Relaxed structures: Ag6ZnSi

Biaxial strain was applied to Ag6ZnSi in the (001) plane. Positive strain is tensile. Indices refer to the conventional cell of the ordered crystal (Pmm2). The atoms and the rest of the lattice relaxed, so that the only stress is the imposed one.

Ag6ZnSi (Pmm2), +0.75% biaxial strain in the (001) plane, relaxed in PBE:
{"group": "Pmm2", "cell": {"a": 2.973, "b": 9.209, "c": 5.037}, "sites": [["Ag", "1b", 0, 0.5, 0.0063], ["Ag", "1d", 0.5, 0.5, 0.5046], ["Ag", "2g", 0, 0.2394, 0.6652], ["Ag", "2h", 0.5, 0.2337, 0.165], ["Si", "1a", 0, 0, 0.9884], ["Zn", "1c", 0.5, 0, 0.5068]]}

Ag6ZnSi (Pmm2), +1.5% biaxial strain in the (001) plane, relaxed in PBE:
{"group": "Pmm2", "cell": {"a": 2.995, "b": 9.278, "c": 5.002}, "sites": [["Ag", "1b", 0, 0.5, 0.0086], ["Ag", "1d", 0.5, 0.5, 0.5071], ["Ag", "2g", 0, 0.2396, 0.664], ["Ag", "2h", 0.5, 0.234, 0.1637], ["Si", "1a", 0, 0, 0.9889], ["Zn", "1c", 0.5, 0, 0.5067]]}

Ag6ZnSi (Pmm2), +2.25% biaxial strain in the (001) plane, relaxed in PBE:
{"group": "Pmm2", "cell": {"a": 3.017, "b": 9.346, "c": 4.967}, "sites": [["Ag", "1b", 0, 0.5, 0.0108], ["Ag", "1d", 0.5, 0.5, 0.5096], ["Ag", "2g", 0, 0.2397, 0.6628], ["Ag", "2h", 0.5, 0.2343, 0.1625], ["Si", "1a", 0, 0, 0.9893], ["Zn", "1c", 0.5, 0, 0.5064]]}

Ag6ZnSi (Pmm2), +2.25% biaxial strain in the (001) plane, other dimensions held, relaxed in PBE:
{"group": "Pmm2", "cell": {"a": 3.017, "b": 9.346, "c": 5.075}, "sites": [["Ag", "1b", 0, 0.5, 0.0071], ["Ag", "1d", 0.5, 0.5, 0.5053], ["Ag", "2g", 0, 0.2397, 0.6646], ["Ag", "2h", 0.5, 0.233, 0.1645], ["Si", "1a", 0, 0, 0.9876], ["Zn", "1c", 0.5, 0, 0.5084]]}
